Relaxed structures: FePdNi

A uniaxial stress strained FePdNi along [010]. Positive strain is tensile. Indices refer to the conventional cell of the ordered crystal (Imm2). The atoms and the rest of the lattice relaxed, so that the only stress is the imposed one.

FePdNi (Imm2), -1% uniaxial strain along [010], spin-polarized, relaxed in PBEsol (VASP):
{"group": "Imm2", "cell": {"a": 2.637, "b": 3.466, "c": 8.021}, "sites": [["Fe", "2a", 0, 0, 0.3244], ["Ni", "2a", 0, 0, 0.6756], ["Pd", "2a", 0, 0, 0.0001]]}

FePdNi (Imm2), -2% uniaxial strain along [010], spin-polarized, relaxed in PBEsol (VASP):
{"group": "Imm2", "cell": {"a": 2.649, "b": 3.431, "c": 8.064}, "sites": [["Fe", "2a", 0, 0, 0.3237], ["Ni", "2a", 0, 0, 0.6763], ["Pd", "2a", 0, 0, 0]]}

FePdNi (Imm2), -3% uniaxial strain along [010], spin-polarized, relaxed in PBEsol (VASP):
{"group": "Imm2", "cell": {"a": 2.662, "b": 3.396, "c": 8.107}, "sites": [["Fe", "2a", 0, 0, 0.323], ["Ni", "2a", 0, 0, 0.677], ["Pd", "2a", 0, 0, 0.9999]]}

FePdNi (Imm2), -3% uniaxial strain along [010], other dimensions held, spin-polarized, relaxed in PBEsol (VASP):
{"group": "Imm2", "cell": {"a": 2.627, "b": 3.396, "c": 7.978}, "sites": [["Fe", "2a", 0, 0, 0.324], ["Ni", "2a", 0, 0, 0.676], ["Pd", "2a", 0, 0, 0]]}
